Relaxed structures: Sr2Pd4GeAs3

One point defect at a time was put into Sr2Pd4GeAs3: As vacancy (4-fold site); Pd vacancy (site 1 of 3). The perfect cell has 30 atoms. Its lattice was held, and the atoms relaxed.

Sr2Pd4GeAs3 (P-4m2), relaxed in r2SCAN:
{"group": "P-4m2", "cell": {"a": 4.41, "c": 10.221}, "sites": [["As", "1d", 0, 0, 0.5], ["As", "2g", 0, 0.5, 0.1299], ["Ge", "1c", 0.5, 0.5, 0.5], ["Pd", "1a", 0, 0, 0], ["Pd", "1b", 0.5, 0.5, 0], ["Pd", "2g", 0, 0.5, 0.3758], ["Sr", "2g", 0, 0.5, 0.7517]]}

A neutral As vacancy (4-fold site) in Sr2Pd4GeAs3 (P-4m2), 30-atom cell, relaxed in r2SCAN:
{"group": "C222", "cell": {"a": 6.236, "b": 18.709, "c": 10.221}, "sites": [["As", "4h", 0, 0.3313, 0.5], ["As", "4k", 0.25, 0.25, 0.13], ["As", "8l", 0.2466, 0.0824, 0.8674], ["Ge", "2c", 0, 0.5, 0.5], ["Ge", "4h", 0, 0.1618, 0.5], ["Pd", "2a", 0, 0, 0], ["Pd", "2b", 0, 0.5, 0], ["Pd", "4g", 0, 0.1658, 0], ["Pd", "4g", 0, 0.3358, 0], ["Pd", "4k", 0.25, 0.25, 0.379], ["Pd", "8l", 0.2481, 0.4177, 0.6218], ["Sr", "4k", 0.25, 0.25, 0.7518], ["Sr", "8l", 0.2488, 0.4168, 0.2515]]}

A neutral As vacancy (4-fold site) in Sr2Pd4GeAs3 (P-4m2), 30-atom cell, relaxed in PBEsol (doubtful: it relaxed to a cell whose proportions differ from the given one's by over 8%):
{"group": "C222", "cell": {"a": 6.161, "b": 18.478, "c": 10.188}, "sites": [["As", "4h", 0, 0.332, 0.5], ["As", "4k", 0.25, 0.25, 0.1296], ["As", "8l", 0.2468, 0.0824, 0.8668], ["Ge", "2c", 0, 0.5, 0.5], ["Ge", "4h", 0, 0.1628, 0.5], ["Pd", "2a", 0, 0, 0], ["Pd", "2b", 0, 0.5, 0], ["Pd", "4g", 0, 0.1656, 0], ["Pd", "4g", 0, 0.3361, 0], ["Pd", "4k", 0.25, 0.25, 0.3761], ["Pd", "8l", 0.2489, 0.0816, 0.6225], ["Sr", "4k", 0.25, 0.25, 0.7518], ["Sr", "8l", 0.2487, 0.4168, 0.2515]]}

A neutral Pd vacancy (site 1 of 3) in Sr2Pd4GeAs3 (P-4m2), 30-atom cell, relaxed in r2SCAN:
{"group": "C222", "cell": {"a": 6.236, "b": 18.709, "c": 10.221}, "sites": [["As", "2d", 0, 0, 0.5], ["As", "4h", 0, 0.3345, 0.5], ["As", "4k", 0.25, 0.25, 0.1332], ["As", "8l", 0.2439, 0.4139, 0.8738], ["Ge", "2c", 0, 0.5, 0.5], ["Ge", "4h", 0, 0.1648, 0.5], ["Pd", "2b", 0, 0.5, 0], ["Pd", "4g", 0, 0.1687, 0], ["Pd", "4g", 0, 0.3298, 0], ["Pd", "4k", 0.25, 0.25, 0.379], ["Pd", "8l", 0.2498, 0.4174, 0.6272], ["Sr", "4k", 0.25, 0.25, 0.7489], ["Sr", "8l", 0.2441, 0.081, 0.2396]]}

A neutral Pd vacancy (site 1 of 3) in Sr2Pd4GeAs3 (P-4m2), 30-atom cell, relaxed in PBEsol (doubtful: it relaxed to a cell whose proportions differ from the given one's by over 8%):
{"group": "C222", "cell": {"a": 6.161, "b": 18.478, "c": 10.188}, "sites": [["As", "2d", 0, 0, 0.5], ["As", "4h", 0, 0.3347, 0.5], ["As", "4k", 0.25, 0.25, 0.1337], ["As", "8l", 0.2469, 0.4147, 0.8748], ["Ge", "2c", 0, 0.5, 0.5], ["Ge", "4h", 0, 0.1648, 0.5], ["Pd", "2b", 0, 0.5, 0], ["Pd", "4g", 0, 0.1692, 0], ["Pd", "4g", 0, 0.3304, 0], ["Pd", "4k", 0.25, 0.25, 0.3773], ["Pd", "8l", 0.2499, 0.4175, 0.6298], ["Sr", "4k", 0.25, 0.25, 0.7494], ["Sr", "8l", 0.2455, 0.0814, 0.2402]]}
